Relaxed structures: TiSi

Films of TiSi with (010) faces were cut to different thicknesses. Each has the bulk's composition, and bare surfaces. The in-plane lattice was held at the bulk's, and all atoms relaxed.

The (010) surface of TiSi (Pnma), 9.1 Å film, relaxed in PBEsol (Quantum ESPRESSO):
20
Lattice="4.9623 0 0 0 6.4559 0 0 0 20.2438" pbc="T T F"
Si 3.056 0.254 6.403
Si 4.388 3.482 6.403
Ti 0.589 1.127 6.667
Ti 1.892 4.355 6.667
Ti 3.087 2.1 8.264
Si 0.691 2.957 8.333
Ti 4.357 5.328 8.264
Si 1.79 6.184 8.333
Si 3.24 0.304 10.122
Ti 0.662 1.155 10.122
Si 4.204 3.532 10.122
Ti 1.819 4.383 10.122
Si 0.691 2.957 11.911
Si 1.79 6.184 11.911
Ti 3.087 2.1 11.98
Ti 4.357 5.328 11.98
Ti 0.589 1.127 13.577
Ti 1.892 4.355 13.577
Si 3.056 0.254 13.84
Si 4.388 3.482 13.84
